Relaxed structures: ReSeTe

In ReSeTe, every Re atom was replaced by Zr or Mo. Each began in the structure of ReSeTe, and the atoms and the lattice relaxed within its symmetry.

ZrSeTe (P-1), relaxed in rev-vdW-DF2 (VASP):
{"group": "P-1", "cell": {"a": 3.848, "b": 6.673, "c": 7.461, "alpha": 115.03, "beta": 104.94, "gamma": 90.01}, "sites": [["Se", "2i", 0.129, 0.2986, 0.758], ["Te", "2i", 0.3915, 0.2141, 0.2831], ["Zr", "2i", 0.2504, 0.7408, 0.001]]}

ZrSeTe (P-1), held on the lattice of ReSeTe, relaxed in rev-vdW-DF2 (VASP):
{"group": "P-1", "cell": {"a": 3.424, "b": 6.183, "c": 7.022, "alpha": 100.51, "beta": 103.67, "gamma": 90.59}, "sites": [["Se", "2i", 0.375, 0.6326, 0.2578], ["Te", "2i", 0.1047, 0.8549, 0.6997], ["Zr", "2i", 0.2453, 0.2558, 0.9953]]}
